Relaxed structures: CaSn2ZnO4

In CaSn2ZnO4, every O atom was replaced by S or Se. Each began in the structure of CaSn2ZnO4, and the atoms and the lattice relaxed within its symmetry.

CaSn2ZnO4 (P4mm), unstable to distortion according to a learned potential, relaxed in rev-vdW-DF2 (VASP):
{"group": "P4mm", "cell": {"a": 3.965, "c": 7.757}, "sites": [["Ca", "1a", 0, 0, 0.6654], ["O", "2c", 0, 0.5, 0.5254], ["O", "2c", 0, 0.5, 0.9368], ["Sn", "1a", 0, 0, 0.1054], ["Sn", "1b", 0.5, 0.5, 0.401], ["Zn", "1b", 0.5, 0.5, 0.9037]]}
